Relaxed structures: MnGa2S2Se2

In MnGa2S2Se2, one Ga atom in 10 (site 2 of 2) was replaced by In, Sn or Hg. All runs used one cell of 35 atoms, in which the atoms and the lattice relaxed.

MnGa2S2Se2 (P1), spin-polarized, relaxed in r2SCAN:
35
Lattice="2.7345 8.3093 -5.2878 8.3149 -2.8895 -5.2846 -8.3931 2.7167 -5.2849" pbc="T T T"
Ga 2.739 5.466 -13.215
Se 1.313 6.994 -12.011
S 4.023 4.069 -11.926
Mn -0.072 -0.162 -10.563
Ga 2.706 2.758 -10.578
Mn -0.079 5.436 -10.564
Mn 5.488 5.434 -10.565
Ga -2.868 8.359 -10.579
S 1.378 4.056 -9.217
S 6.945 4.054 -9.218
S -4.195 9.657 -9.219
Se -1.547 1.349 -9.137
Se 4.02 1.347 -9.137
Se -1.553 6.948 -9.138
Se 4.014 6.945 -9.139
Ga -0.002 2.755 -7.929
Ga 5.565 2.752 -7.93
Ga -0.009 8.353 -7.931
Se 4.145 -1.318 -6.724
Se -6.995 4.286 -6.725
Se -1.428 4.283 -6.725
Se 4.139 4.281 -6.726
S -4.286 1.36 -6.64
S 1.282 1.358 -6.64
S 6.849 1.355 -6.641
S 1.275 6.956 -6.642
Ga -0.035 0.047 -5.292
Ga 5.532 0.044 -5.292
Mn -2.82 2.725 -5.278
Mn 2.747 2.722 -5.279
Ga -0.042 5.645 -5.293
S -1.363 1.345 -3.931
S 4.204 1.342 -3.932
Se 1.273 4.234 -3.853
Ga 2.824 0.041 -2.644

MnGa2S2Se2 (P1), spin-polarized, relaxed in PBE0:
35
Lattice="2.755 8.3717 -5.273 8.3809 -2.9199 -5.2814 -8.4606 2.7342 -5.2769" pbc="T T T"
Ga 2.758 5.496 -13.195
Se 1.345 7.04 -11.997
S 4.034 4.093 -11.905
Mn -0.074 -0.17 -10.551
Ga 2.727 2.767 -10.563
Ga -2.892 8.414 -10.559
Mn -0.081 5.474 -10.546
Mn 5.53 5.471 -10.546
S 1.386 4.055 -9.207
S 6.997 4.052 -9.207
S -4.233 9.703 -9.202
Se -1.559 1.369 -9.119
Se 4.052 1.366 -9.119
Se -1.567 7.013 -9.115
Se 4.045 7.01 -9.115
Ga -0.004 2.768 -7.917
Ga 5.607 2.765 -7.918
Ga -0.011 8.412 -7.913
Se 4.201 -1.335 -6.724
Se -7.029 4.316 -6.72
Se -1.418 4.313 -6.72
Se 4.194 4.309 -6.72
S -4.34 1.369 -6.628
S 1.271 1.366 -6.628
S 6.883 1.362 -6.628
S 1.264 7.01 -6.624
Ga -0.036 0.039 -5.286
Ga 5.576 0.036 -5.286
Mn -2.843 2.747 -5.269
Mn 2.768 2.744 -5.269
Ga -0.043 5.683 -5.282
S -1.376 1.327 -3.929
S 4.235 1.324 -3.93
Se 1.282 4.282 -3.838
Ga 2.845 0.037 -2.64

In substituting for Ga (site 2 of 2) in MnGa2S2Se2 (P1), 1 in 10, spin-polarized, relaxed in r2SCAN:
35
Lattice="2.7519 8.3539 -5.3145 8.3601 -2.9052 -5.3155 -8.4341 2.7297 -5.3078" pbc="T T T"
Ga 2.737 5.452 -13.32
Se 1.235 6.957 -12.189
S 4.035 4.102 -11.993
Mn -0.066 -0.162 -10.616
Ga 2.721 2.788 -10.647
Mn 5.522 5.429 -10.603
Mn -0.109 5.462 -10.643
Ga -2.859 8.405 -10.615
S 6.983 4.036 -9.282
S 1.391 4.118 -9.314
S -4.236 9.679 -9.274
Se -1.519 1.385 -9.193
Se 4.042 1.384 -9.2
Se -1.541 6.996 -9.178
Se 4.114 6.893 -9.073
Ga 0.029 2.819 -8.009
Ga 5.598 2.758 -7.972
Ga -0.052 8.428 -7.928
S 1.382 1.446 -6.784
Se -1.419 4.297 -6.765
Se 4.123 -1.32 -6.716
S 6.857 1.35 -6.669
Se -7.001 4.284 -6.749
Se 4.204 4.293 -6.738
S 1.255 7.024 -6.658
S -4.27 1.369 -6.625
In -0.035 0.035 -5.32
Ga 5.547 0.038 -5.31
Mn 2.798 2.736 -5.319
Mn -2.832 2.775 -5.282
Ga -0.035 5.659 -5.331
S 4.221 1.333 -3.946
Se 1.28 4.217 -3.913
S -1.444 1.444 -3.834
Ga 2.881 0.021 -2.623

In substituting for Ga (site 2 of 2) in MnGa2S2Se2 (P1), 1 in 10, spin-polarized, relaxed in PBEsol:
35
Lattice="2.6976 8.1913 -5.2991 8.1935 -2.8479 -5.2998 -8.265 2.6766 -5.2908" pbc="T T T"
Ga 2.683 5.35 -13.278
Se 1.149 6.843 -12.166
S 4.013 4.011 -11.968
Mn -0.059 -0.162 -10.584
Ga 2.67 2.734 -10.615
Mn 5.414 5.324 -10.574
Mn -0.1 5.355 -10.611
Ga -2.798 8.242 -10.583
S 1.382 4.096 -9.274
Se -1.505 1.298 -9.151
Se 3.945 1.296 -9.161
S 6.859 4.017 -9.244
S -4.134 9.548 -9.233
Se -1.526 6.799 -9.137
Se 4.014 6.697 -9.031
Ga 0.028 2.766 -7.984
Ga 5.486 2.707 -7.949
Ga -0.05 8.265 -7.905
S 1.413 1.404 -6.775
Se -1.451 4.232 -6.757
Se 3.98 -1.273 -6.711
S 6.779 1.312 -6.66
Se -6.922 4.219 -6.743
Se 4.058 4.227 -6.728
S -4.127 1.329 -6.616
S 1.288 6.875 -6.649
In -0.031 0.035 -5.304
Ga 5.439 0.038 -5.297
Mn -2.767 2.714 -5.267
Mn 2.742 2.675 -5.298
Ga -0.033 5.549 -5.315
S 4.154 1.364 -3.923
Se 1.236 4.076 -3.886
S -1.396 1.473 -3.81
Ga 2.824 0.022 -2.617

In substituting for Ga (site 2 of 2) in MnGa2S2Se2 (P1), 1 in 10, spin-polarized, relaxed in PBE0:
35
Lattice="2.7731 8.4176 -5.2982 8.4279 -2.9362 -5.3111 -8.5032 2.7475 -5.2983" pbc="T T T"
Ga 2.758 5.483 -13.295
Se 1.27 7.006 -12.169
S 4.047 4.128 -11.968
Mn -0.068 -0.17 -10.601
Ga 2.742 2.796 -10.629
Mn -0.112 5.5 -10.625
Mn 5.567 5.467 -10.578
Ga -2.884 8.462 -10.593
S 7.038 4.034 -9.265
S 1.397 4.116 -9.301
S -4.274 9.726 -9.256
Se -1.532 1.404 -9.173
Se 4.072 1.404 -9.177
Se -1.554 7.063 -9.154
Se 4.143 6.963 -9.05
Ga 0.026 2.83 -7.993
Ga 5.642 2.771 -7.958
Ga -0.053 8.487 -7.91
S 1.367 1.451 -6.765
Se -1.409 4.327 -6.756
Se 4.181 -1.34 -6.713
S 6.892 1.356 -6.658
Se -7.037 4.315 -6.741
Se 4.261 4.325 -6.734
S -4.327 1.381 -6.612
S 1.244 7.079 -6.638
In -0.035 0.026 -5.314
Ga 5.592 0.028 -5.303
Mn -2.858 2.799 -5.269
Mn 2.82 2.76 -5.311
Ga -0.036 5.698 -5.318
S 4.252 1.315 -3.944
Se 1.293 4.267 -3.898
S -1.454 1.422 -3.837
Ga 2.901 0.018 -2.621

In substituting for Ga (site 2 of 2) in MnGa2S2Se2 (P1), 1 in 10, spin-polarized, relaxed in HSE06:
35
Lattice="2.7761 8.4242 -5.3023 8.4364 -2.9392 -5.3166 -8.5118 2.7491 -5.3031" pbc="T T T"
Ga 2.761 5.486 -13.307
Se 1.273 7.009 -12.178
S 4.051 4.131 -11.977
Mn -0.069 -0.171 -10.612
Ga 2.744 2.797 -10.639
Mn -0.112 5.503 -10.635
Mn 5.573 5.471 -10.588
Ga -2.886 8.468 -10.602
S 7.045 4.036 -9.275
S 1.397 4.117 -9.311
S -4.28 9.732 -9.265
Se -1.532 1.405 -9.183
Se 4.078 1.404 -9.186
Se -1.554 7.068 -9.163
Se 4.149 6.967 -9.059
Ga 0.026 2.832 -8
Ga 5.648 2.772 -7.965
Ga -0.053 8.493 -7.917
S 1.369 1.453 -6.77
Se -1.409 4.329 -6.761
Se 4.186 -1.344 -6.719
S 6.899 1.357 -6.663
Se -7.043 4.316 -6.746
Se 4.266 4.327 -6.739
S -4.331 1.383 -6.617
S 1.245 7.086 -6.642
In -0.035 0.025 -5.319
Ga 5.598 0.027 -5.308
Mn -2.862 2.801 -5.274
Mn 2.823 2.762 -5.316
Ga -0.035 5.702 -5.322
S 4.254 1.315 -3.95
Se 1.296 4.271 -3.902
S -1.458 1.422 -3.843
Ga 2.904 0.018 -2.623

Sn substituting for Ga (site 2 of 2) in MnGa2S2Se2 (P1), 1 in 10, spin-polarized, relaxed in r2SCAN:
35
Lattice="2.7667 8.3798 -5.3223 8.3817 -2.9104 -5.3291 -8.4514 2.731 -5.3124" pbc="T T T"
Ga 2.742 5.435 -13.362
Se 1.186 6.912 -12.26
S 4.05 4.118 -12.014
Ga 2.729 2.803 -10.677
Mn -0.124 5.471 -10.69
Mn -0.062 -0.165 -10.633
Mn 5.539 5.431 -10.598
Ga -2.845 8.431 -10.618
S 1.399 4.155 -9.364
S 7.005 4.03 -9.307
S -4.252 9.689 -9.285
Se -1.495 1.4 -9.204
Se 4.052 1.405 -9.223
Se -1.528 7.015 -9.191
Se 4.179 6.865 -9.042
Ga 5.617 2.765 -7.988
Ga 0.053 2.86 -8.044
Ga -0.075 8.46 -7.916
S 1.458 1.512 -6.847
Se -7.003 4.276 -6.756
Se -1.41 4.299 -6.774
Se 4.109 -1.329 -6.697
S 6.859 1.345 -6.68
Se 4.242 4.312 -6.742
S 1.253 7.059 -6.659
S -4.256 1.377 -6.602
Sn -0.035 0.049 -5.342
Ga 5.555 0.032 -5.312
Mn 2.834 2.75 -5.35
Mn -2.836 2.801 -5.263
Ga -0.027 5.666 -5.346
S 4.228 1.33 -3.952
Se 1.293 4.204 -3.948
S -1.498 1.494 -3.787
Ga 2.915 0.012 -2.609

Sn substituting for Ga (site 2 of 2) in MnGa2S2Se2 (P1), 1 in 10, spin-polarized, relaxed in PBEsol:
35
Lattice="2.7071 8.2105 -5.2907 8.2126 -2.8538 -5.2951 -8.2833 2.6791 -5.2829" pbc="T T T"
Ga 2.69 5.335 -13.275
Se 1.102 6.803 -12.176
S 4.025 4.021 -11.951
Mn -0.059 -0.165 -10.57
Ga 2.674 2.743 -10.61
Mn -0.116 5.358 -10.617
Ga -2.795 8.264 -10.559
Mn 5.431 5.322 -10.545
S 1.382 4.121 -9.289
S 6.879 4.017 -9.235
S -4.152 9.562 -9.214
Se -1.489 1.307 -9.134
Se 3.95 1.31 -9.15
Se -1.523 6.811 -9.126
Se 4.072 6.654 -8.988
Ga 0.038 2.799 -7.989
Ga 5.502 2.713 -7.94
Ga -0.074 8.284 -7.879
S 1.473 1.461 -6.792
Se 3.974 -1.283 -6.681
S 6.785 1.309 -6.654
Se -6.931 4.211 -6.738
Se -1.45 4.236 -6.743
Se 4.083 4.243 -6.715
S -4.119 1.337 -6.585
S 1.288 6.903 -6.639
Sn -0.028 0.039 -5.302
Ga 5.449 0.034 -5.286
Mn 2.767 2.688 -5.307
Ga -0.028 5.558 -5.311
Mn -2.78 2.738 -5.242
S 4.158 1.362 -3.922
Se 1.247 4.07 -3.9
S -1.45 1.517 -3.785
Ga 2.852 0.016 -2.601

Sn substituting for Ga (site 2 of 2) in MnGa2S2Se2 (P1), 1 in 10, spin-polarized, relaxed in PBE0:
35
Lattice="2.788 8.4456 -5.3141 8.4502 -2.9423 -5.3331 -8.5217 2.7492 -5.3119" pbc="T T T"
Ga 2.759 5.465 -13.362
Se 1.219 6.964 -12.273
S 4.059 4.147 -12.008
Ga 2.75 2.813 -10.677
Mn -0.129 5.511 -10.691
Mn -0.064 -0.174 -10.635
Mn 5.583 5.469 -10.589
Ga -2.87 8.489 -10.614
S 1.405 4.157 -9.37
S 7.061 4.024 -9.306
S -4.293 9.733 -9.286
Se -1.506 1.424 -9.203
Se 4.082 1.428 -9.215
Se -1.539 7.086 -9.181
Se 4.209 6.938 -9.023
Ga 5.661 2.776 -7.986
Ga 0.053 2.875 -8.044
Ga -0.077 8.525 -7.907
S 1.443 1.517 -6.849
Se -7.036 4.307 -6.756
Se -1.398 4.331 -6.776
Se 4.164 -1.349 -6.702
S 6.891 1.35 -6.678
Se 4.304 4.341 -6.747
S -4.311 1.388 -6.597
S 1.239 7.119 -6.646
Mn 2.858 2.772 -5.35
Sn -0.038 0.038 -5.345
Ga 5.599 0.022 -5.312
Mn -2.86 2.826 -5.258
Ga -0.027 5.705 -5.341
S 4.26 1.309 -3.956
Se 1.305 4.252 -3.942
S -1.506 1.474 -3.786
Ga 2.936 0.007 -2.608

Sn substituting for Ga (site 2 of 2) in MnGa2S2Se2 (P1), 1 in 10, spin-polarized, relaxed in HSE06:
35
Lattice="2.7907 8.4519 -5.318 8.4586 -2.9453 -5.3382 -8.5302 2.7509 -5.3166" pbc="T T T"
Ga 2.762 5.469 -13.373
Se 1.221 6.968 -12.281
S 4.063 4.15 -12.017
Ga 2.752 2.814 -10.686
Mn -0.129 5.514 -10.701
Mn -0.064 -0.175 -10.645
Mn 5.589 5.472 -10.598
Ga -2.873 8.495 -10.623
S 1.404 4.158 -9.38
S 7.067 4.026 -9.314
S -4.298 9.739 -9.295
Se -1.506 1.424 -9.212
Se 4.087 1.428 -9.224
Se -1.54 7.091 -9.19
Se 4.214 6.942 -9.031
Ga 0.053 2.876 -8.05
Ga 5.667 2.778 -7.993
Ga -0.078 8.531 -7.914
S 1.443 1.519 -6.853
Se -7.043 4.308 -6.761
Se -1.399 4.333 -6.78
Se 4.308 4.344 -6.752
Se 4.17 -1.352 -6.707
S 6.898 1.351 -6.683
S 1.24 7.125 -6.651
S -4.316 1.39 -6.601
Mn 2.861 2.775 -5.356
Sn -0.037 0.037 -5.349
Ga 5.605 0.021 -5.317
Mn -2.864 2.829 -5.262
Ga -0.027 5.709 -5.345
S 4.262 1.31 -3.961
Se 1.308 4.256 -3.946
S -1.509 1.473 -3.792
Ga 2.939 0.007 -2.61

Hg substituting for Ga (site 2 of 2) in MnGa2S2Se2 (P1), 1 in 10, spin-polarized, relaxed in r2SCAN:
35
Lattice="2.7471 8.2782 -5.3301 8.3093 -2.8903 -5.3672 -8.374 2.6859 -5.3296" pbc="T T T"
Ga 2.722 5.375 -13.403
Se 1.212 6.854 -12.295
S 4.043 4.05 -12.063
Mn -0.068 -0.185 -10.693
Ga 2.72 2.735 -10.731
Mn -0.073 5.417 -10.722
Ga -2.814 8.317 -10.652
Mn 5.472 5.395 -10.635
S 6.946 3.994 -9.359
S 1.406 4.078 -9.396
Se 4.042 1.329 -9.276
S -4.192 9.579 -9.313
Se -1.5 1.345 -9.244
Se -1.507 6.904 -9.219
Se 4.108 6.755 -9.064
Ga 0.073 2.765 -8.058
Ga 5.567 2.727 -8.034
Ga -0.045 8.368 -7.956
S 1.448 1.41 -6.885
Se -6.947 4.224 -6.783
Se -1.403 4.227 -6.805
Se 4.164 4.265 -6.778
Se 4.064 -1.317 -6.745
S 6.814 1.35 -6.696
S 1.255 6.953 -6.683
S -4.199 1.336 -6.636
Hg -0.075 0.037 -5.352
Mn 2.753 2.679 -5.394
Ga -0.031 5.587 -5.365
Ga 5.503 0.028 -5.343
Mn -2.757 2.709 -5.279
S 4.174 1.324 -3.985
Se 1.288 4.144 -3.955
S -1.428 1.484 -3.761
Ga 2.865 -0.012 -2.638

Hg substituting for Ga (site 2 of 2) in MnGa2S2Se2 (P1), 1 in 10, spin-polarized, relaxed in PBEsol:
35
Lattice="2.6814 8.105 -5.3282 8.1223 -2.8229 -5.3486 -8.1903 2.6366 -5.3256" pbc="T T T"
Ga 2.649 5.286 -13.37
Se 1.116 6.765 -12.285
S 4.006 3.969 -12.053
Mn -0.064 -0.174 -10.669
Ga 2.66 2.689 -10.71
Mn -0.063 5.319 -10.713
Mn 5.34 5.296 -10.619
Ga -2.764 8.137 -10.643
S 1.388 4.065 -9.369
Se 3.936 1.24 -9.253
S 6.793 3.987 -9.326
S -4.086 9.444 -9.291
Se -1.492 1.267 -9.214
Se -1.495 6.698 -9.197
Se 3.978 6.567 -9.045
Ga 0.065 2.723 -8.046
Ga 5.437 2.676 -8.014
Ga -0.044 8.194 -7.955
S 1.472 1.374 -6.888
Se -6.862 4.165 -6.792
Se -1.445 4.162 -6.802
Se 3.99 4.176 -6.766
Se 3.913 -1.261 -6.745
S 6.73 1.314 -6.696
S 1.282 6.793 -6.689
S -4.059 1.297 -6.639
Mn 2.68 2.609 -5.37
Ga -0.039 5.479 -5.353
Hg -0.037 0.042 -5.344
Ga 5.385 0.039 -5.334
Mn -2.691 2.636 -5.279
S 4.098 1.362 -3.96
Se 1.232 4.002 -3.93
S -1.375 1.506 -3.765
Ga 2.795 -0.01 -2.637
